Relaxed structures: Ga2Al4P3As3

In Ga2Al4P3As3, one Ga atom in 4 (next to 2 As and 2 P) was replaced by Ge, In or Sn. All runs used one cell of 24 atoms, in which the atoms and the lattice relaxed.

Ge substituting for Ga (next to 2 As and 2 P) in Ga2Al4P3As3 (Pmm2), 1 in 4, relaxed in r2SCAN:
24
Lattice="-3.9454 3.966 0 3.9454 3.966 0 0 -3.966 -16.6537" pbc="T T T"
Al 0 0 -16.584
Al 0 3.966 -16.584
P -1.973 -0.037 -15.244
P 1.973 0.037 -15.244
Ge -1.973 1.983 -13.915
Ga 1.973 1.983 -13.918
As -0.03 -1.983 -12.446
As 0.03 1.983 -12.446
Al 0 0 -11.01
Al 0 3.966 -11.01
P -1.973 0.002 -9.681
P 1.973 -0.002 -9.681
Al -1.973 1.983 -8.334
Al 1.973 1.983 -8.343
P 0.003 1.983 -6.997
P -0.003 5.949 -6.997
Al 0 0 -5.658
Al 0 3.966 -5.658
As -1.973 3.962 -4.223
As 1.973 3.97 -4.223
Ga -1.973 1.983 -2.792
Ga 1.973 1.983 -2.804
As 0.003 1.983 -1.351
As -0.003 5.949 -1.351

Ge substituting for Ga (next to 2 As and 2 P) in Ga2Al4P3As3 (Pmm2), 1 in 4, relaxed in PBEsol:
24
Lattice="-3.9411 3.9589 0 3.9411 3.9589 0 0 -3.9589 -16.6187" pbc="T T T"
Al 0 0 -16.545
Al 0 3.959 -16.545
P -1.971 -0.028 -15.206
P 1.971 0.028 -15.206
Ge -1.971 1.979 -13.879
Ga 1.971 1.979 -13.893
As -0.032 -1.979 -12.424
As 0.032 1.979 -12.424
Al 0 0 -10.984
Al 0 3.959 -10.984
P -1.971 0.002 -9.661
P 1.971 -0.002 -9.661
Al -1.971 1.979 -8.316
Al 1.971 1.979 -8.326
P 0.004 1.979 -6.986
P -0.004 5.938 -6.986
Al 0 0 -5.652
Al 0 3.959 -5.652
As -1.971 3.956 -4.214
As 1.971 3.962 -4.214
Ga -1.971 1.979 -2.788
Ga 1.971 1.979 -2.796
As 0.001 1.979 -1.349
As -0.001 5.938 -1.349

In substituting for Ga (next to 2 As and 2 P) in Ga2Al4P3As3 (Pmm2), 1 in 4, relaxed in r2SCAN:
24
Lattice="-3.9672 3.9708 0 3.9672 3.9708 0 0 -3.9708 -16.7896" pbc="T T T"
Al 0 0 -16.776
Al 0 3.971 -16.776
P -1.984 -0.097 -15.454
P 1.984 0.097 -15.454
In -1.984 1.985 -14.006
Ga 1.984 1.985 -14.014
As -0.095 -1.985 -12.47
As 0.095 1.985 -12.47
Al 0 0 -11.055
Al 0 3.971 -11.055
P -1.984 0.018 -9.714
P 1.984 -0.018 -9.714
Al -1.984 1.985 -8.362
Al 1.984 1.985 -8.393
P 0.009 1.985 -7.04
P -0.009 5.956 -7.04
Al 0 0 -5.702
Al 0 3.971 -5.702
As -1.984 3.959 -4.275
As 1.984 3.982 -4.275
Ga 1.984 1.985 -2.868
Ga -1.984 1.985 -2.822
As 0.024 1.985 -1.414
As -0.024 5.956 -1.414

In substituting for Ga (next to 2 As and 2 P) in Ga2Al4P3As3 (Pmm2), 1 in 4, relaxed in PBEsol:
24
Lattice="-3.9621 3.9654 0 3.9621 3.9654 0 0 -3.9654 -16.7546" pbc="T T T"
Al 0 0 -16.736
Al 0 3.965 -16.736
P -1.981 -0.096 -15.417
P 1.981 0.096 -15.417
In -1.981 1.983 -13.977
Ga 1.981 1.983 -13.987
As -0.096 -1.983 -12.447
As 0.096 1.983 -12.447
Al 0 0 -11.03
Al 0 3.965 -11.03
P -1.981 0.019 -9.694
P 1.981 -0.019 -9.694
Al 1.981 1.983 -8.38
Al -1.981 1.983 -8.343
P 0.011 1.983 -7.028
P -0.011 5.948 -7.028
Al 0 0 -5.695
Al 0 3.965 -5.695
As -1.981 3.951 -4.265
As 1.981 3.98 -4.265
Ga 1.981 1.983 -2.865
Ga -1.981 1.983 -2.812
As 0.026 1.983 -1.411
As -0.026 5.948 -1.411

Sn substituting for Ga (next to 2 As and 2 P) in Ga2Al4P3As3 (Pmm2), 1 in 4, relaxed in r2SCAN:
24
Lattice="-3.957 3.9875 0 3.957 3.9875 0 0 -3.9875 -16.8105" pbc="T T T"
P -1.979 -0.158 -15.485
P 1.979 0.158 -15.485
Sn -1.979 1.994 -14.075
Ga 1.979 1.994 -14.021
As -0.1 -1.994 -12.461
As 0.1 1.994 -12.461
Al 0 0 -11.036
Al 0 3.988 -11.036
P -1.979 0.016 -9.716
P 1.979 -0.016 -9.716
Al -1.979 1.994 -8.363
Al 1.979 1.994 -8.394
P 0.011 1.994 -7.044
P -0.011 5.981 -7.044
Al 0 0 -5.715
Al 0 3.988 -5.715
As -1.979 3.971 -4.283
As 1.979 4.004 -4.283
Ga 1.979 1.994 -2.897
Ga -1.979 1.994 -2.836
As 0.03 1.994 -1.419
As -0.03 5.981 -1.419
Al 0 0 -0.007
Al 0 3.988 -0.007

Sn substituting for Ga (next to 2 As and 2 P) in Ga2Al4P3As3 (Pmm2), 1 in 4, relaxed in PBEsol:
24
Lattice="-3.9512 3.9807 0 3.9512 3.9807 0 0 -3.9807 -16.7756" pbc="T T T"
P -1.976 -0.158 -15.447
P 1.976 0.158 -15.447
Sn -1.976 1.99 -14.052
Ga 1.976 1.99 -13.987
As -0.097 -1.99 -12.438
As 0.097 1.99 -12.438
Al 0 0 -11.009
Al 0 3.981 -11.009
P -1.976 0.017 -9.695
P 1.976 -0.017 -9.695
Al 1.976 1.99 -8.382
Al -1.976 1.99 -8.344
P 0.013 1.99 -7.032
P -0.013 5.971 -7.032
Al 0 0 -5.709
Al 0 3.981 -5.709
As -1.976 3.96 -4.273
As 1.976 4.001 -4.273
Ga 1.976 1.99 -2.897
Ga -1.976 1.99 -2.824
As 0.033 1.99 -1.417
As -0.033 5.971 -1.417
Al 0 0 -0.002
Al 0 3.981 -0.002
